Relaxed structures: Fe2PtPdNi8

Biaxial strain was applied to Fe2PtPdNi8 in the (001) plane. Positive strain is tensile. Indices refer to the conventional cell of the ordered crystal (P2/m). The atoms and the rest of the lattice relaxed, so that the only stress is the imposed one.

Fe2PtPdNi8 (P2/m), +1% biaxial strain in the (001) plane, spin-polarized, relaxed in PBE (VASP):
{"group": "P2/m", "cell": {"a": 5.201, "b": 3.64, "c": 8.052, "beta": 108.55}, "sites": [["Fe", "2m", 0.1538, 0, 0.8276], ["Ni", "1b", 0, 0.5, 0], ["Ni", "1c", 0, 0, 0.5], ["Ni", "2m", 0.3217, 0, 0.1644], ["Ni", "2n", 0.158, 0.5, 0.328], ["Ni", "2n", 0.3222, 0.5, 0.6648], ["Pd", "1e", 0.5, 0.5, 0], ["Pt", "1g", 0.5, 0, 0.5]]}

Fe2PtPdNi8 (P2/m), +2% biaxial strain in the (001) plane, spin-polarized, relaxed in PBE (VASP):
{"group": "P2/m", "cell": {"a": 5.252, "b": 3.676, "c": 8.005, "beta": 108.78}, "sites": [["Fe", "2m", 0.1536, 0, 0.828], ["Ni", "1b", 0, 0.5, 0], ["Ni", "1c", 0, 0, 0.5], ["Ni", "2m", 0.3201, 0, 0.1633], ["Ni", "2n", 0.158, 0.5, 0.3286], ["Ni", "2n", 0.3206, 0.5, 0.6635], ["Pd", "1e", 0.5, 0.5, 0], ["Pt", "1g", 0.5, 0, 0.5]]}

Fe2PtPdNi8 (P2/m), +3% biaxial strain in the (001) plane, spin-polarized, relaxed in PBE (VASP):
{"group": "P2/m", "cell": {"a": 5.304, "b": 3.712, "c": 7.964, "beta": 108.97}, "sites": [["Fe", "2m", 0.1534, 0, 0.8283], ["Ni", "1b", 0, 0.5, 0], ["Ni", "1c", 0, 0, 0.5], ["Ni", "2m", 0.3182, 0, 0.1623], ["Ni", "2n", 0.1581, 0.5, 0.329], ["Ni", "2n", 0.3189, 0.5, 0.6623], ["Pd", "1e", 0.5, 0.5, 0], ["Pt", "1g", 0.5, 0, 0.5]]}

Fe2PtPdNi8 (P2/m), +3% biaxial strain in the (001) plane, other dimensions held, spin-polarized, relaxed in PBE (VASP):
{"group": "P2/m", "cell": {"a": 5.304, "b": 3.712, "c": 8.128, "beta": 108.81}, "sites": [["Fe", "2m", 0.153, 0, 0.8279], ["Ni", "1b", 0, 0.5, 0], ["Ni", "1c", 0, 0, 0.5], ["Ni", "2m", 0.3199, 0, 0.1639], ["Ni", "2n", 0.158, 0.5, 0.3286], ["Ni", "2n", 0.321, 0.5, 0.6635], ["Pd", "1e", 0.5, 0.5, 0], ["Pt", "1g", 0.5, 0, 0.5]]}
